Computed properties of Si5Ge7 (P3)

Si5Ge7 was modelled from Sn5Ge7 (P3; itself made from Ge by substitution) by replacing Sn by Si.

How was it computed?
The geometry is from PBE (VASP, 500 eV cutoff) under symmetry constraints. Single-point runs followed with LDA (GPAW). Values from the machine-learned potential PET-OMAD-S follow a separate relaxation.

Computing times, on virtual CPUs of a shared server
Method | k-points | One run
PBE (VASP) | 5×5×5 | not given
LDA (GPAW) | 5×5×5 | 3.1 min on 2 CPUs
PET-OMAD-S | n/a | under 1 s on 1 CPU
One run is the wall time to compute the 12-atom cell from scratch, at fixed geometry with those k-points, plus any analysis of its bands, orbitals and charges, which differs between methods.

Where are the atoms?
data_Si5Ge7
_symmetry_space_group_name_H-M 'P3'
_symmetry_Int_Tables_number 143
_cell_length_a 6.857
_cell_length_b 6.857
_cell_length_c 6.54
_cell_angle_alpha 90
_cell_angle_beta 90
_cell_angle_gamma 120
loop_
_atom_site_label
_atom_site_fract_x
_atom_site_fract_y
_atom_site_fract_z
Ge1 0.3333 0.6667 0.9289
Ge2 0.0019 0.3288 0.0665
Ge3 0 0 0.5658
Ge4 0.6667 0.3333 0.938
Ge5 0.6667 0.3333 0.5568
Si1 0.006 0.3376 0.4388
Si2 0.3333 0.6667 0.556
Si3 0 0 0.9386

What does the calculation predict?
Property | Method and value
Band gap (eV) | PBE gives 0.16, LDA gives 0.05
Formation energy (eV/atom) | PBE gives 0.032, PET-OMAD-S gives 0.014
Volume per atom (Å³) | PBE gives 22.19, PET-OMAD-S gives 21.46
Bulk modulus (GPa) | PET-OMAD-S gives 73
Shear modulus (GPa) | PET-OMAD-S gives 45
Highest TO phonon at Γ (cm⁻¹) | PET-OMAD-S gives 458

The PBE gap is so narrow that the bands may be crossed or inverted.

What is known of its stability?
At 0 K, local-orbital LDA in the program CP2K finds no imaginary vibration at the zone centre. In PBE it is unstable against its elements.